Relaxed structures: NaS

Films of NaS with (10-10) faces were cut to different thicknesses. Each has the bulk's composition, and bare surfaces. The in-plane lattice was held at the bulk's, and all atoms relaxed.

NaS (P-62m), relaxed in PBE (SIESTA):
{"group": "P-62m", "cell": {"a": 7.737, "c": 5.399}, "sites": [["Na", "3f", 0, 0.3122, 0], ["Na", "3g", 0, 0.6458, 0.5], ["S", "2e", 0, 0, 0.299], ["S", "4h", "1/3", "2/3", 0.2025]]}

The (10-10) surface of NaS (P-62m), 4.4 Å film, relaxed in PBE (SIESTA):
8
Lattice="7.7377 0 0 0 5.3985 0 0 0 15.4819" pbc="T T F"
Na 1.429 0.029 6.52
S 3.886 1.078 6.708
Na 6.109 2.68 7.003
S 3.884 4.31 6.993
Na 2.24 2.68 8.478
S 0.015 4.31 8.489
S 0.017 1.078 8.774
Na 5.297 0.029 8.962

The (10-10) surface of NaS (P-62m), 11.0 Å film, relaxed in PBE (SIESTA):
20
Lattice="7.7377 0 0 0 5.3985 0 0 0 22.0646" pbc="T T F"
S 3.894 1.093 6.556
S 3.902 4.314 6.603
Na 1.447 5.397 6.618
Na 6.061 2.698 6.996
Na 2.594 2.698 8.594
S 7.726 1.089 8.759
S 7.733 4.302 8.761
Na 5.001 0.004 8.932
S 3.864 1.616 11.032
Na 6.597 2.7 11.032
S 3.872 3.78 11.032
Na 1.467 5.396 11.032
Na 5.001 0.004 13.132
S 7.726 1.089 13.306
S 7.733 4.302 13.304
Na 2.594 2.698 13.471
Na 6.061 2.698 15.068
Na 1.447 5.397 15.447
S 3.894 1.093 15.509
S 3.902 4.314 15.462

The (10-10) surface of NaS (P-62m), 17.6 Å film, relaxed in PBEsol (Quantum ESPRESSO):
32
Lattice="7.6096 0 0 0 5.2751 0 0 0 28.6473" pbc="T T F"
S 3.822 1.07 6.631
Na 1.397 5.27 6.634
S 3.826 4.207 6.725
Na 5.981 2.634 7.036
Na 2.531 2.63 8.668
S 7.602 1.07 8.772
S 7.603 4.198 8.777
Na 4.928 0.007 8.992
Na 6.503 2.641 11.021
Na 1.445 5.273 10.997
S 3.807 1.575 11.06
S 3.809 3.702 11.086
Na 4.992 0.003 13.107
S 0.006 1.075 13.197
S 0.006 4.205 13.195
Na 2.455 2.641 13.392
Na 6.26 2.641 15.256
Na 1.187 0.003 15.54
S 3.81 1.075 15.451
S 3.811 4.205 15.453
S 0.002 1.575 17.587
Na 2.698 2.641 17.627
S 0.004 3.702 17.562
Na 5.25 5.273 17.651
Na 1.123 0.007 19.655
S 3.797 1.07 19.876
S 3.798 4.198 19.87
Na 6.336 2.63 19.979
Na 2.176 2.634 21.612
S 0.021 4.207 21.922
S 0.017 1.07 22.016
Na 5.201 5.27 22.013

The (10-10) surface of NaS (P-62m), 17.6 Å film, relaxed in PBE (SIESTA):
32
Lattice="7.7377 0 0 0 5.3985 0 0 0 28.6473" pbc="T T F"
S 3.882 4.296 6.437
Na 1.446 0.007 6.522
S 3.909 1.069 6.63
Na 6.057 2.706 6.923
Na 2.589 2.711 8.544
S 0.004 1.112 8.672
S 7.719 4.324 8.663
Na 5.013 5.391 8.897
Na 1.464 0.005 10.93
S 3.875 1.618 11.046
Na 6.609 2.697 10.967
S 3.864 3.782 10.975
Na 5.072 5.394 13.078
S 0.005 1.082 13.171
S 0.001 4.299 13.182
Na 2.488 2.694 13.372
Na 6.356 2.694 15.275
S 3.873 1.082 15.476
S 3.87 4.299 15.466
Na 1.203 5.394 15.57
S 0.006 1.618 17.602
Na 5.333 0.005 17.717
Na 2.74 2.697 17.68
S 7.732 3.782 17.673
Na 1.144 5.391 19.75
S 3.872 1.112 19.975
S 3.85 4.324 19.985
Na 6.458 2.711 20.103
Na 2.188 2.706 21.725
S 0.04 1.069 22.017
Na 5.315 0.007 22.125
S 0.013 4.296 22.211
